Relaxed structures: KTmS2

Films of KTmS2 with (11-20) faces were cut to different thicknesses. Each has the bulk's composition, and bare surfaces. The in-plane lattice was held at the bulk's, and all atoms relaxed.

The (11-20) surface of KTmS2 (R-3m), 6.0 Å film, spin-polarized, relaxed in PBEsol:
12
Lattice="7.5531 -0.0001 0 -2.0916 6.559 0 0 0 16.9746" pbc="T T F"
K -1.046 3.279 6.298
S 1.838 1.669 6.493
S 3.624 4.89 6.493
Tm 3.777 0 6.785
K 0 0 8.487
S 4.927 1.63 8.487
Tm 2.731 3.279 8.487
S 0.534 4.929 8.487
Tm 3.777 0 10.19
S 1.838 1.669 10.482
S 3.624 4.89 10.482
K -1.046 3.279 10.677
